Relaxed structures: Pt3PdSi4

One point defect at a time was put into Pt3PdSi4: Si vacancy (site 1 of 4); Pd vacancy; Pt vacancy (site 1 of 3). The perfect cell has 32 atoms. Its lattice was held, and the atoms relaxed.

A neutral Si vacancy (site 1 of 4) in Pt3PdSi4 (Pm), 32-atom cell, relaxed in PBEsol:
31
Lattice="-5.5523 0 5.9497 5.5634 0 5.9603 -5.5578 7.156 -0.0053" pbc="T T T"
Pt -2.764 1.824 1.793
Pt -2.835 5.363 1.865
Si 1.039 0 2.485
Si -4.531 3.581 2.474
Si -0.983 5.374 3.435
Si -1.028 1.762 3.493
Si -6.586 5.394 3.488
Pt -2.808 0 4.061
Pt 2.814 0 4.137
Pt -2.791 3.553 4.156
Pt -0.004 0 4.75
Pt -5.568 3.599 4.794
Pt -0.01 3.557 4.799
Si -3.661 1.692 5.524
Si 1.769 1.782 5.467
Si -3.789 5.374 5.462
Si -9.219 5.464 5.519
Si 3.78 0 6.449
Si -1.786 3.512 6.459
Si -7.344 3.644 6.454
Pd -5.549 1.795 7.085
Pd -0.01 1.816 7.104
Pd -5.568 5.34 7.098
Pd 0.008 5.361 7.09
Pt -2.759 5.332 7.748
Pt -2.829 1.793 7.82
Si 0.99 0 8.383
Si -4.526 3.575 8.429
Si -0.977 1.782 9.39
Pt -2.786 3.603 10.111
Pt 0.025 0 10.771

A neutral Pt vacancy (site 1 of 3) in Pt3PdSi4 (Pm), 32-atom cell, relaxed in PBEsol:
31
Lattice="-5.5523 0 5.9497 5.5634 0 5.9603 -5.5578 7.156 -0.0053" pbc="T T T"
Pt -2.778 5.411 1.807
Pt -2.785 1.818 1.902
Si -4.555 3.593 2.471
Si 1.161 0 2.576
Si -0.981 1.811 3.47
Si -6.539 5.345 3.464
Si -1.028 5.405 3.484
Pt -2.806 3.755 4.149
Pt -2.773 0 4.168
Pt 0.053 0 4.771
Pt -5.581 3.537 4.802
Pt -0.023 3.619 4.807
Si -3.761 1.849 5.445
Si -3.708 5.586 5.449
Si 1.85 1.57 5.454
Si 3.646 0 6.291
Si -1.778 0 6.435
Si -7.351 3.558 6.455
Si -1.793 3.598 6.46
Pd -5.557 1.736 7.095
Pd 0.018 1.786 7.076
Pd -5.54 5.37 7.071
Pd 0 5.42 7.1
Pt -2.772 1.745 7.762
Pt -2.779 5.338 7.857
Si -4.55 3.563 8.426
Si 1.034 0 8.458
Si -1.022 1.751 9.439
Pt -2.801 3.401 10.104
Pt -0.048 0 10.731
Si -3.755 5.307 11.4
